Relaxed structures: Fe2Ni

The outermost plane of Fe on both faces of a (10-10) film of Fe2Ni was replaced by Mn or Ru. The film has 9 atoms in its cell. They relaxed, at the in-plane lattice that an earlier step gave it.

A (10-10) film of Fe2Ni, about 10 Å thick ({211} on the underlying cubic axes), spin-polarized, relaxed in PBE (GPAW):
9
Lattice="4.0394 0 0 0 2.4718 0 0 0 22.3037" pbc="T T F"
Fe 0 2.202 6.618
Ni 2.02 1.164 7.584
Fe 0 0.397 8.843
Fe 2.02 2.043 9.969
Ni 0 1.236 11.152
Fe 2.02 0.429 12.335
Fe 0 2.075 13.461
Ni 2.02 1.308 14.72
Fe 0 0.269 15.686

A (10-10) film of Fe2Ni, about 10 Å thick ({211} on the underlying cubic axes), with Mn for the outermost Fe, spin-polarized, relaxed in PBE (GPAW):
9
Lattice="4.0394 0 0 0 2.4718 0 0 0 22.0669" pbc="T T F"
Mn 0 2.177 6.337
Ni 2.02 1.197 7.497
Fe 0 0.423 8.726
Fe 2.02 2.065 9.862
Ni 0 1.236 11.033
Fe 2.02 0.407 12.205
Fe 0 2.049 13.341
Ni 2.02 1.275 14.57
Mn 0 0.295 15.73

A (10-10) film of Fe2Ni, about 10 Å thick ({211} on the underlying cubic axes), with Ru for the outermost Fe, spin-polarized, relaxed in PBE (GPAW):
9
Lattice="4.0394 0 0 0 2.4718 0 0 0 22.0669" pbc="T T F"
Ru 0 2.025 6.474
Ni 2.02 0.839 7.396
Fe 0 0.451 8.755
Fe 2.02 2.021 9.83
Ni 0 1.236 11.033
Fe 2.02 0.451 12.237
Fe 0 2.021 13.312
Ni 2.02 1.633 14.671
Ru 0 0.447 15.593
